Hexagonal MoCu3Co2 from first principles

MoCu3Co2 was built from MoRu3Co2 (P-6m2; itself made from Ru by substitution) by replacing Ru by Cu.

The geometry is from PBEsol (VASP, 500 eV cutoff) under symmetry constraints. Values from the machine-learned potential MACE-MPA-0 follow a separate relaxation.

Computing times, on virtual CPUs of a shared Intel Xeon server
Method | k-points | One run
PBEsol (VASP) | 15×15×3 | not given
r2SCAN (Quantum ESPRESSO) | 15×15×3 | 18 min on 16 CPUs
mBEEF (VASP) | 15×15×3 | not given
MACE-MPA-0 | n/a | under 1 s on 1 CPU
PBEsol+DMFT (w2dynamics) | 26×26×4 | not given
One run is the wall time to compute the 6-atom cell from scratch, at fixed geometry with those k-points, plus any analysis of its bands, orbitals and charges, which differs between methods. DMFT's k-points and times are for primitive cells, which can have fewer atoms, and one run covers its bands and all the iterations of its loop.

The anisotropy is the energy with the spins across an axis, as a mean over such directions, less that with them along it. Here that axis is the crystal's main axis of symmetry. It is the spin-orbit part alone, with no dipolar or shape energy, for a perfectly ordered crystal at 0 K, from the magnetic force theorem on a finer k-mesh than the one listed (in the first method, 29×29×5). In tests on 17 metals, PBEsol gave the measured sign for 16, but came within a factor of two for only 10. Bulk MoCu3Co2 was computed with parallel spins. At its relaxed geometry under PBEsol, the lower of two antiparallel starts ends within 15 meV per magnetic atom, so the true order is left open.

The crystal is hexagonal (P-6m2). Its primitive cell in JSON:
{"lattice_angstrom": [[2.5531, 0.0, 0.0], [-1.2766, 2.2111, 0.0], [0.0, 0.0, 12.7288]], "species": ["Co", "Co", "Mo", "Cu", "Cu", "Cu"], "fractional": [[0.0, 0.0, 0.6597], [0.0, 0.0, 0.3403], [0.0, 0.0, 0.0], [0.3333, 0.6667, 0.8203], [0.3333, 0.6667, 0.1797], [0.3333, 0.6667, 0.5]]}

At 0 K, MACE-MPA-0 finds no imaginary vibration at the zone centre. In PBEsol it is unstable against its elements.

Formation energy (eV/atom): PBEsol gives 0.278, MACE-MPA-0 gives 0.257
Spin moment per atom (μB): PBEsol gives 0.57
Volume per atom (Å³): PBEsol gives 11.98, MACE-MPA-0 gives 12.33
Magnetocrystalline anisotropy (positive for an easy axis), in meV/atom: PBEsol gives −0.110

It has no band gap in PBEsol. With levels on about a quarter more k-points along each axis than its usual fine mesh, PBEsol gives a magnetocrystalline anisotropy (positive for an easy axis) of −0.096 meV/atom. Dynamical mean-field theory (PBEsol+DMFT in w2dynamics; U = 7.3 eV and J = 0.88 eV on Co d; U = 3.2 eV and J = 0.53 eV on Mo d) describes the paramagnet at 600 K. Such results depend on U and J. The paramagnet is a metal whose quasiparticles are damped, so its mass enhancement is rough. It has a mass enhancement of 2.8 and unscreened d moments of up to 1.1 μB.